Relaxed structures: MgCdZnO3

Films of MgCdZnO3 with (11-20) faces were cut to different thicknesses. Each has the bulk's composition, and bare surfaces. Indices refer to the conventional cell of the ordered crystal (P3m1). The in-plane lattice was held at the bulk's, and all atoms relaxed.

MgCdZnO3 (P3m1), relaxed in PBE (VASP):
{"group": "P3m1", "cell": {"a": 3.365, "c": 8.423}, "sites": [["Cd", "1a", 0, 0, 0.0065], ["Mg", "1b", "1/3", "2/3", 0.6543], ["O", "1a", 0, 0, 0.2711], ["O", "1b", "1/3", "2/3", 0.8875], ["O", "1c", "2/3", "1/3", 0.5833], ["Zn", "1c", "2/3", "1/3", 0.3473]]}

The (11-20) surface of MgCdZnO3 (P3m1), 5.0 Å film, relaxed in PBE (VASP):
18
Lattice="8.4232 0 0 0 5.8286 0 0 0 16.3651" pbc="T T F"
O 0.986 1.018 6.339
Cd 8.288 2.773 6.506
O 6.192 3.006 6.555
O 3.56 4.967 6.641
Mg 2.848 0.899 6.677
Zn 5.4 4.697 6.8
Cd 0.085 0.066 8.183
O 6.261 0.095 8.183
O 3.533 2.004 8.183
Zn 5.554 1.977 8.183
O 0.88 3.866 8.183
Mg 2.845 3.899 8.183
Zn 5.4 4.697 9.565
Mg 2.848 0.899 9.688
O 3.56 4.967 9.724
O 6.192 3.006 9.81
Cd 8.288 2.773 9.859
O 0.986 1.018 10.026

The (11-20) surface of MgCdZnO3 (P3m1), 6.7 Å film, relaxed in PBE (VASP):
24
Lattice="8.4232 0 0 0 5.8286 0 0 0 18.0477" pbc="T T F"
O 0.979 1.006 6.247
Cd 8.303 2.769 6.519
O 6.207 3.024 6.591
Mg 2.819 0.871 6.707
O 3.56 4.955 6.697
Zn 5.399 4.704 6.893
Cd 0.026 0.033 8.007
Zn 5.529 1.987 8.147
O 6.226 0.101 8.214
O 3.514 1.967 8.185
O 0.899 3.857 8.166
Mg 2.867 3.87 8.18
O 6.226 3.015 9.833
O 0.899 0.942 9.882
Mg 2.867 0.956 9.868
O 3.514 4.881 9.863
Zn 5.529 4.901 9.901
Cd 0.026 2.947 10.041
Zn 5.399 1.789 11.155
Mg 2.819 3.786 11.341
O 3.56 2.041 11.351
O 6.207 0.11 11.457
Cd 8.303 5.683 11.528
O 0.979 3.92 11.8

The (11-20) surface of MgCdZnO3 (P3m1), 8.4 Å film, relaxed in PBE (VASP):
30
Lattice="8.4232 0 0 0 5.8286 0 0 0 19.7303" pbc="T T F"
O 0.99 0.998 6.227
Cd 8.283 2.743 6.438
O 6.196 3.002 6.614
Mg 2.824 0.879 6.722
O 3.568 4.964 6.713
Zn 5.4 4.686 6.904
Cd 0.042 0.043 8.012
O 0.891 3.854 8.069
O 6.234 0.089 8.232
O 3.511 1.971 8.212
Zn 5.524 1.978 8.2
Mg 2.857 3.876 8.197
O 0.93 0.947 9.865
Mg 2.911 0.964 9.865
Cd 8.384 2.944 9.865
O 6.15 2.982 9.865
O 3.499 4.858 9.865
Zn 5.516 4.908 9.865
O 6.234 0.089 11.498
O 3.511 1.971 11.519
Zn 5.524 1.978 11.53
Mg 2.857 3.876 11.534
Cd 0.042 0.043 11.718
O 0.891 3.854 11.661
Zn 5.4 4.686 12.826
Mg 2.824 0.879 13.008
O 3.568 4.964 13.017
O 6.196 3.002 13.117
Cd 8.283 2.743 13.292
O 0.99 0.998 13.503

The (11-20) surface of MgCdZnO3 (P3m1), 10.1 Å film, relaxed in PBE (VASP):
36
Lattice="8.4232 0 0 0 5.8286 0 0 0 21.4128" pbc="T T F"
O 1.004 1.004 6.183
Cd 8.288 2.739 6.427
O 6.202 2.996 6.635
Mg 2.825 0.884 6.733
O 3.567 4.968 6.738
Zn 5.396 4.676 6.927
Cd 0.024 0.027 7.933
O 0.89 3.852 8.057
O 3.514 1.974 8.225
Zn 5.526 1.967 8.215
Mg 2.853 3.876 8.215
O 6.232 0.078 8.255
O 0.923 0.947 9.773
Mg 2.9 0.959 9.879
Cd 8.398 2.948 9.869
O 6.159 2.978 9.883
O 3.496 4.856 9.891
Zn 5.507 4.9 9.909
Cd 8.398 0.033 11.543
O 6.159 0.064 11.53
O 3.496 1.941 11.521
Zn 5.507 1.986 11.504
Mg 2.9 3.873 11.534
O 0.923 3.861 11.64
Mg 2.853 0.962 13.197
O 6.232 2.992 13.158
O 3.514 4.888 13.188
Zn 5.526 4.882 13.198
O 0.89 0.938 13.356
Cd 0.024 2.941 13.48
Zn 5.396 1.761 14.486
O 3.567 2.053 14.674
Mg 2.825 3.799 14.68
O 6.202 0.082 14.778
Cd 8.288 5.654 14.985
O 1.004 3.918 15.23
